Crystal record: LaAgMg3In2 (P-4m2)

LaAgMg3In2 was derived from LaAgIn5 (P4/mmm) by replacing 60% of the In by Mg in an ordered pattern.

How was it computed?
r2SCAN: meta-GGA DFT (our DFT code), gave the structure
HSE06: hybrid DFT (our DFT code), relaxed for itself
PBEsol: plane-wave DFT (our DFT code), relaxed for itself
PET-OMAD-S: machine-learned potential, relaxed for itself

Computing times, on virtual CPUs of a shared AMD EPYC server
Method | k-points | One run
r2SCAN (our DFT code) | 7×7×5 | 44 s on 1 CPU
r2SCAN (VASP) | 7×7×5 | not given
PBEsol (our DFT code) | 7×7×5 | 28 s on 1 CPU
r2SCAN+SOC (our DFT code) | 7×7×5 | 84 s on 1 CPU
TM (VASP) | 7×7×5 | not given
HSE06 (our DFT code) | 6×6×4 | 52 s on 4 CPUs
HSEsol (our DFT code) | 6×6×4 | 55 s on 4 CPUs
PET-OMAD-S | n/a | under 1 s on 1 CPU
One run is the wall time to compute the 7-atom cell from scratch, at fixed geometry with those k-points, plus any analysis of its bands, orbitals and charges, which differs between methods.

HSE06 tends to make a metal's bands too wide and its moments too large, so a GGA is often nearer to measurement. The density of states is a broadened average over interpolated bands, and can be 20% or more from the value at the Fermi level itself.

Where are the atoms?
The crystal is tetragonal (P-4m2). Its primitive cell in POSCAR format:
LaAgMg3In2
1.0
4.7899 0 0
0 4.7899 0
0 0 7.6545
Ag Mg In La
1 3 2 1
Direct
0 0 0.5
0.5 0.5 0
0 0.5 0.3187
0.5 0 0.6813
0 0.5 0.7138
0.5 0 0.2862
0 0 0

What does the calculation predict?
Property | r2SCAN | HSE06 | PBEsol | PET-OMAD-S
Formation energy (eV/atom) | −0.283 | −0.295 | −0.258 | −0.245
Volume per atom (Å³) | 25.09 | 25.21 | 24.38 | 24.36
Bulk modulus (GPa) | n/a | 49 | 52 | 49
Density of states within 0.4 eV of E_F (states/eV per atom) | 0.44 | 0.38 | 0.48 | n/a
Shear modulus (GPa) | n/a | 33 | 32 | 28
Debye temperature from elasticity (K) | n/a | 285 | 280 | 263

It has no band gap in r2SCAN, and the states at the Fermi level are mainly La d and In p. It has none in HSE06 or HSEsol either.

What is known of its stability?
At 0 K, r2SCAN finds no imaginary vibration at the zone centre. Its r2SCAN energy of mixing from LaAgIn5 and LaAgMg5 in the P4/mmm structure is −102 meV/atom.